Triclinic KRbAl2As2O from first principles

This crystal was modelled from Cs2In2As2O (C2/m) by replacing Cs by Rb, then replacing In by Al, then replacing 50% of the Rb by K in an ordered pattern.

The geometry is from HSE06 (VASP, 520 eV cutoff) under symmetry constraints. Single-point runs followed with mBEEF (VASP). Values from r2SCAN (VASP) and the machine-learned potential SevenNet-0+D3(BJ) follow a separate relaxation.

Computing times, on virtual CPUs of a shared Intel Xeon server
Method | k-points | One run
HSE06 (VASP) | 3×2×2 | 4.9 min on 8 CPUs
r2SCAN (VASP) | 5×4×4 | 4.2 min on 6 CPUs
mBJ (VASP) | 5×4×4 | 4.4 min on 4 CPUs
mBEEF (VASP) | 5×4×4 | 5 min on 4 CPUs
CAM-B3LYP (VASP) | 3×2×2 | 3 min on 8 CPUs
SevenNet-0+D3(BJ) | n/a | under 1 s on 1 CPU
One run is the wall time to compute the 14-atom cell from scratch, at fixed geometry with those k-points, plus any analysis of its bands, orbitals and charges, which differs between methods. Semilocal runs correct the energies, forces and stresses of HSE06 (VASP) for a coarse k-mesh, and a single run's time leaves them out.

mBEEF is a meta-GGA that was fitted to molecules, solids and adsorption together. mBEEF typically makes a semiconductor's gap 0.5 eV too narrow. The HSE06 k-mesh is coarse, which can put its gap about 0.05 eV off.

Property | HSE06 | r2SCAN | SevenNet-0+D3(BJ) | mBEEF
Band gap (eV) | 2.65 | 2.35 | n/a | 2.45
Formation energy (eV/atom) | −1.246 | −1.331 | −1.085 | n/a
Volume per atom (Å³) | 23.66 | 23.41 | 23.37 | n/a
Bulk modulus (GPa) | n/a | n/a | 26 | n/a
Harmonic-mean electron mass (m_e) | n/a | 0.345 | n/a | 0.349

In HSE06 the gap is direct in this ordered cell; the valence edge is mainly As p. CAM-B3LYP typically makes a semiconductor's gap 2.5 eV too wide. The hybrid CAM-B3LYP in the program VASP disagrees on the band gap, giving 5.24 eV. Local-orbital PBEsol+D3(BJ) in the program SIESTA disagrees on the harmonic-mean electron mass, giving 0.209 m_e.

At 0 K, SevenNet-0+D3(BJ) finds no imaginary vibration in a supercell of 28 atoms.

Triclinic, P-1 (No. 2), with a = 6.155 Å, b = 7.579 Å, c = 8.039 Å, α = 105.3°, β = 109.1°, γ = 98.0°
O 2i (0.002, 0.004, 0.754)
As 2i (0.361, 0.771, 0.032), 2i (0.634, 0.227, 0.464)
Al 2i (0.721, 0.052, 0.693), 2i (0.720, 0.050, 0.192)
K 2i (0.208, 0.324, 0.131)
Rb 2i (0.217, 0.346, 0.641)